Relaxed structures: TaRu5Si4

Biaxial strain was applied to TaRu5Si4 in the (110) plane. Positive strain is tensile. Indices refer to the conventional cell of the ordered crystal (P4/mmm). The atoms and the rest of the lattice relaxed, so that the only stress is the imposed one.

TaRu5Si4 (P4/mmm), relaxed in LDA (VASP):
{"group": "P4/mmm", "cell": {"a": 2.9, "c": 15.197}, "sites": [["Ru", "1d", 0.5, 0.5, 0.5], ["Ru", "2h", 0.5, 0.5, 0.122], ["Ru", "2h", 0.5, 0.5, 0.3107], ["Si", "2g", 0, 0, 0.2103], ["Si", "2g", 0, 0, 0.404], ["Ta", "1a", 0, 0, 0]]}

TaRu5Si4 (P4/mmm), relaxed in GAM (VASP):
{"group": "P4/mmm", "cell": {"a": 2.898, "c": 15.22}, "sites": [["Ru", "1d", 0.5, 0.5, 0.5], ["Ru", "2h", 0.5, 0.5, 0.1239], ["Ru", "2h", 0.5, 0.5, 0.3116], ["Si", "2g", 0, 0, 0.2127], ["Si", "2g", 0, 0, 0.4048], ["Ta", "1a", 0, 0, 0]]}

TaRu5Si4 (P4/mmm), relaxed in r2SCAN+SOC (our DFT code):
{"group": "P4/mmm", "cell": {"a": 2.913, "c": 15.315}, "sites": [["Ru", "1d", 0.5, 0.5, 0.5], ["Ru", "2h", 0.5, 0.5, 0.1233], ["Ru", "2h", 0.5, 0.5, 0.3115], ["Si", "2g", 0, 0, 0.2109], ["Si", "2g", 0, 0, 0.4042], ["Ta", "1a", 0, 0, 0]]}

TaRu5Si4 (P4/mmm), -1.5% biaxial strain in the (110) plane, relaxed in r2SCAN (our DFT code):
{"group": "Cmmm", "cell": {"a": 4.057, "b": 4.185, "c": 15.086}, "sites": [["Ru", "2c", 0, 0.5, 0.5], ["Ru", "4l", 0, 0.5, 0.1224], ["Ru", "4l", 0, 0.5, 0.3109], ["Si", "4k", 0, 0, 0.2107], ["Si", "4k", 0, 0, 0.4041], ["Ta", "2a", 0, 0, 0]]}

TaRu5Si4 (P4/mmm), -1.5% biaxial strain in the (110) plane, relaxed in PBEsol (our DFT code):
{"group": "Cmmm", "cell": {"a": 4.052, "b": 4.179, "c": 15.029}, "sites": [["Ru", "2c", 0, 0.5, 0.5], ["Ru", "4l", 0, 0.5, 0.1214], ["Ru", "4l", 0, 0.5, 0.3103], ["Si", "4k", 0, 0, 0.2104], ["Si", "4k", 0, 0, 0.404], ["Ta", "2a", 0, 0, 0]]}

TaRu5Si4 (P4/mmm), -1.5% biaxial strain in the (110) plane, relaxed in GAM (VASP):
{"group": "Cmmm", "cell": {"a": 4.037, "b": 4.15, "c": 14.992}, "sites": [["Ru", "2c", 0, 0.5, 0.5], ["Ru", "4l", 0, 0.5, 0.123], ["Ru", "4l", 0, 0.5, 0.311], ["Si", "4k", 0, 0, 0.2122], ["Si", "4k", 0, 0, 0.4046], ["Ta", "2a", 0, 0, 0]]}

TaRu5Si4 (P4/mmm), -1.5% biaxial strain in the (110) plane, relaxed in r2SCAN+SOC (our DFT code):
{"group": "Cmmm", "cell": {"a": 4.057, "b": 4.185, "c": 15.085}, "sites": [["Ru", "2c", 0, 0.5, 0.5], ["Ru", "4l", 0, 0.5, 0.1223], ["Ru", "4l", 0, 0.5, 0.3108], ["Si", "4k", 0, 0, 0.2107], ["Si", "4k", 0, 0, 0.4041], ["Ta", "2a", 0, 0, 0]]}

TaRu5Si4 (P4/mmm), -1.5% biaxial strain in the (110) plane, relaxed in HSE06 (our DFT code):
{"group": "Cmmm", "cell": {"a": 4.037, "b": 4.173, "c": 15.052}, "sites": [["Ru", "2c", 0, 0.5, 0.5], ["Ru", "4l", 0, 0.5, 0.1229], ["Ru", "4l", 0, 0.5, 0.3112], ["Si", "4k", 0, 0, 0.2108], ["Si", "4k", 0, 0, 0.4041], ["Ta", "2a", 0, 0, 0]]}

TaRu5Si4 (P4/mmm), -0.75% biaxial strain in the (110) plane, relaxed in r2SCAN (our DFT code):
{"group": "Cmmm", "cell": {"a": 4.088, "b": 4.151, "c": 15.2}, "sites": [["Ru", "2c", 0, 0.5, 0.5], ["Ru", "4l", 0, 0.5, 0.1229], ["Ru", "4l", 0, 0.5, 0.3112], ["Si", "4k", 0, 0, 0.2108], ["Si", "4k", 0, 0, 0.4041], ["Ta", "2a", 0, 0, 0]]}

TaRu5Si4 (P4/mmm), -0.75% biaxial strain in the (110) plane, relaxed in PBEsol (our DFT code):
{"group": "Cmmm", "cell": {"a": 4.083, "b": 4.145, "c": 15.144}, "sites": [["Ru", "2c", 0, 0.5, 0.5], ["Ru", "4l", 0, 0.5, 0.122], ["Ru", "4l", 0, 0.5, 0.3107], ["Si", "4k", 0, 0, 0.2105], ["Si", "4k", 0, 0, 0.404], ["Ta", "2a", 0, 0, 0]]}

TaRu5Si4 (P4/mmm), -0.75% biaxial strain in the (110) plane, relaxed in GAM (VASP):
{"group": "Cmmm", "cell": {"a": 4.068, "b": 4.124, "c": 15.106}, "sites": [["Ru", "2c", 0, 0.5, 0.5], ["Ru", "4l", 0, 0.5, 0.1235], ["Ru", "4l", 0, 0.5, 0.3113], ["Si", "4k", 0, 0, 0.2125], ["Si", "4k", 0, 0, 0.4047], ["Ta", "2a", 0, 0, 0]]}

TaRu5Si4 (P4/mmm), -0.75% biaxial strain in the (110) plane, relaxed in r2SCAN+SOC (our DFT code):
{"group": "Cmmm", "cell": {"a": 4.088, "b": 4.152, "c": 15.2}, "sites": [["Ru", "2c", 0, 0.5, 0.5], ["Ru", "4l", 0, 0.5, 0.1228], ["Ru", "4l", 0, 0.5, 0.3112], ["Si", "4k", 0, 0, 0.2108], ["Si", "4k", 0, 0, 0.4041], ["Ta", "2a", 0, 0, 0]]}

TaRu5Si4 (P4/mmm), -0.75% biaxial strain in the (110) plane, relaxed in HSE06 (our DFT code):
{"group": "Cmmm", "cell": {"a": 4.068, "b": 4.136, "c": 15.167}, "sites": [["Ru", "2c", 0, 0.5, 0.5], ["Ru", "4l", 0, 0.5, 0.1236], ["Ru", "4l", 0, 0.5, 0.3116], ["Si", "4k", 0, 0, 0.2108], ["Si", "4k", 0, 0, 0.4041], ["Ta", "2a", 0, 0, 0]]}

TaRu5Si4 (P4/mmm), +0.75% biaxial strain in the (110) plane, relaxed in r2SCAN (our DFT code):
{"group": "Cmmm", "cell": {"a": 4.087, "b": 4.15, "c": 15.43}, "sites": [["Ru", "2c", 0, 0.5, 0.5], ["Ru", "4l", 0, 0.5, 0.1239], ["Ru", "4l", 0, 0.5, 0.312], ["Si", "4k", 0, 0, 0.211], ["Si", "4k", 0, 0, 0.4042], ["Ta", "2a", 0, 0, 0]]}

TaRu5Si4 (P4/mmm), +0.75% biaxial strain in the (110) plane, relaxed in PBEsol (our DFT code):
{"group": "Cmmm", "cell": {"a": 4.083, "b": 4.144, "c": 15.372}, "sites": [["Ru", "2c", 0, 0.5, 0.5], ["Ru", "4l", 0, 0.5, 0.1228], ["Ru", "4l", 0, 0.5, 0.3112], ["Si", "4k", 0, 0, 0.2107], ["Si", "4k", 0, 0, 0.4041], ["Ta", "2a", 0, 0, 0]]}

TaRu5Si4 (P4/mmm), +0.75% biaxial strain in the (110) plane, relaxed in GAM (VASP):
{"group": "Cmmm", "cell": {"a": 4.072, "b": 4.129, "c": 15.334}, "sites": [["Ru", "2c", 0, 0.5, 0.5], ["Ru", "4l", 0, 0.5, 0.1243], ["Ru", "4l", 0, 0.5, 0.3119], ["Si", "4k", 0, 0, 0.213], ["Si", "4k", 0, 0, 0.4049], ["Ta", "2a", 0, 0, 0]]}

TaRu5Si4 (P4/mmm), +0.75% biaxial strain in the (110) plane, relaxed in r2SCAN+SOC (our DFT code):
{"group": "Cmmm", "cell": {"a": 4.087, "b": 4.15, "c": 15.43}, "sites": [["Ru", "2c", 0, 0.5, 0.5], ["Ru", "4l", 0, 0.5, 0.1238], ["Ru", "4l", 0, 0.5, 0.3119], ["Si", "4k", 0, 0, 0.211], ["Si", "4k", 0, 0, 0.4042], ["Ta", "2a", 0, 0, 0]]}

TaRu5Si4 (P4/mmm), +0.75% biaxial strain in the (110) plane, relaxed in HSE06 (our DFT code):
{"group": "Cmmm", "cell": {"a": 4.065, "b": 4.129, "c": 15.396}, "sites": [["Ru", "2c", 0, 0.5, 0.5], ["Ru", "4l", 0, 0.5, 0.1252], ["Ru", "4l", 0, 0.5, 0.3128], ["Si", "4k", 0, 0, 0.2112], ["Si", "4k", 0, 0, 0.4043], ["Ta", "2a", 0, 0, 0]]}

TaRu5Si4 (P4/mmm), +1.5% biaxial strain in the (110) plane, relaxed in r2SCAN (our DFT code):
{"group": "Cmmm", "cell": {"a": 4.054, "b": 4.181, "c": 15.545}, "sites": [["Ru", "2c", 0, 0.5, 0.5], ["Ru", "4l", 0, 0.5, 0.1245], ["Ru", "4l", 0, 0.5, 0.3124], ["Si", "4k", 0, 0, 0.2112], ["Si", "4k", 0, 0, 0.4043], ["Ta", "2a", 0, 0, 0]]}

TaRu5Si4 (P4/mmm), +1.5% biaxial strain in the (110) plane, relaxed in PBEsol (our DFT code):
{"group": "Cmmm", "cell": {"a": 4.051, "b": 4.175, "c": 15.487}, "sites": [["Ru", "2c", 0, 0.5, 0.5], ["Ru", "4l", 0, 0.5, 0.1232], ["Ru", "4l", 0, 0.5, 0.3115], ["Si", "4k", 0, 0, 0.2109], ["Si", "4k", 0, 0, 0.4042], ["Ta", "2a", 0, 0, 0]]}

TaRu5Si4 (P4/mmm), +1.5% biaxial strain in the (110) plane, relaxed in LDA (VASP):
{"group": "Cmmm", "cell": {"a": 4.038, "b": 4.163, "c": 15.425}, "sites": [["Ru", "2c", 0, 0.5, 0.5], ["Ru", "4l", 0, 0.5, 0.1226], ["Ru", "4l", 0, 0.5, 0.3111], ["Si", "4k", 0, 0, 0.2106], ["Si", "4k", 0, 0, 0.4041], ["Ta", "2a", 0, 0, 0]]}

TaRu5Si4 (P4/mmm), +1.5% biaxial strain in the (110) plane, relaxed in GAM (VASP):
{"group": "Cmmm", "cell": {"a": 4.045, "b": 4.16, "c": 15.448}, "sites": [["Ru", "2c", 0, 0.5, 0.5], ["Ru", "4l", 0, 0.5, 0.1248], ["Ru", "4l", 0, 0.5, 0.3122], ["Si", "4k", 0, 0, 0.2134], ["Si", "4k", 0, 0, 0.405], ["Ta", "2a", 0, 0, 0]]}

TaRu5Si4 (P4/mmm), +1.5% biaxial strain in the (110) plane, relaxed in r2SCAN+SOC (our DFT code):
{"group": "Cmmm", "cell": {"a": 4.055, "b": 4.181, "c": 15.545}, "sites": [["Ru", "2c", 0, 0.5, 0.5], ["Ru", "4l", 0, 0.5, 0.1244], ["Ru", "4l", 0, 0.5, 0.3123], ["Si", "4k", 0, 0, 0.2112], ["Si", "4k", 0, 0, 0.4043], ["Ta", "2a", 0, 0, 0]]}

TaRu5Si4 (P4/mmm), +1.5% biaxial strain in the (110) plane, relaxed in HSE06 (our DFT code):
{"group": "Cmmm", "cell": {"a": 4.031, "b": 4.16, "c": 15.51}, "sites": [["Ru", "2c", 0, 0.5, 0.5], ["Ru", "4l", 0, 0.5, 0.1255], ["Ru", "4l", 0, 0.5, 0.313], ["Si", "4k", 0, 0, 0.2113], ["Si", "4k", 0, 0, 0.4044], ["Ta", "2a", 0, 0, 0]]}

TaRu5Si4 (P4/mmm), +1.5% biaxial strain in the (110) plane, relaxed in optB88-vdW (CP2K):
{"group": "Cmmm", "cell": {"a": 4.1, "b": 4.233, "c": 15.674}, "sites": [["Ru", "2c", 0, 0.5, 0.5], ["Ru", "4l", 0, 0.5, 0.1224], ["Ru", "4l", 0, 0.5, 0.3111], ["Si", "4k", 0, 0, 0.2097], ["Si", "4k", 0, 0, 0.4038], ["Ta", "2a", 0, 0, 0]]}

TaRu5Si4 (P4/mmm), +1.5% biaxial strain in the (110) plane, other dimensions held, relaxed in r2SCAN (our DFT code):
{"group": "Cmmm", "cell": {"a": 4.119, "b": 4.181, "c": 15.545}, "sites": [["Ru", "2c", 0, 0.5, 0.5], ["Ru", "4l", 0, 0.5, 0.1241], ["Ru", "4l", 0, 0.5, 0.3121], ["Si", "4k", 0, 0, 0.2109], ["Si", "4k", 0, 0, 0.4042], ["Ta", "2a", 0, 0, 0]]}

TaRu5Si4 (P4/mmm), +1.5% biaxial strain in the (110) plane, other dimensions held, relaxed in PBEsol (our DFT code):
{"group": "Cmmm", "cell": {"a": 4.114, "b": 4.175, "c": 15.487}, "sites": [["Ru", "2c", 0, 0.5, 0.5], ["Ru", "4l", 0, 0.5, 0.123], ["Ru", "4l", 0, 0.5, 0.3113], ["Si", "4k", 0, 0, 0.2106], ["Si", "4k", 0, 0, 0.4041], ["Ta", "2a", 0, 0, 0]]}

TaRu5Si4 (P4/mmm), +1.5% biaxial strain in the (110) plane, other dimensions held, relaxed in GAM (VASP):
{"group": "Cmmm", "cell": {"a": 4.098, "b": 4.16, "c": 15.448}, "sites": [["Ru", "2c", 0, 0.5, 0.5], ["Ru", "4l", 0, 0.5, 0.1246], ["Ru", "4l", 0, 0.5, 0.312], ["Si", "4k", 0, 0, 0.2132], ["Si", "4k", 0, 0, 0.4049], ["Ta", "2a", 0, 0, 0]]}

TaRu5Si4 (P4/mmm), +1.5% biaxial strain in the (110) plane, other dimensions held, relaxed in r2SCAN+SOC (our DFT code):
{"group": "Cmmm", "cell": {"a": 4.119, "b": 4.181, "c": 15.545}, "sites": [["Ru", "2c", 0, 0.5, 0.5], ["Ru", "4l", 0, 0.5, 0.1241], ["Ru", "4l", 0, 0.5, 0.3121], ["Si", "4k", 0, 0, 0.2109], ["Si", "4k", 0, 0, 0.4042], ["Ta", "2a", 0, 0, 0]]}

TaRu5Si4 (P4/mmm), +1.5% biaxial strain in the (110) plane, other dimensions held, relaxed in HSE06 (our DFT code):
{"group": "Cmmm", "cell": {"a": 4.099, "b": 4.16, "c": 15.51}, "sites": [["Ru", "2c", 0, 0.5, 0.5], ["Ru", "4l", 0, 0.5, 0.1254], ["Ru", "4l", 0, 0.5, 0.313], ["Si", "4k", 0, 0, 0.211], ["Si", "4k", 0, 0, 0.4043], ["Ta", "2a", 0, 0, 0]]}
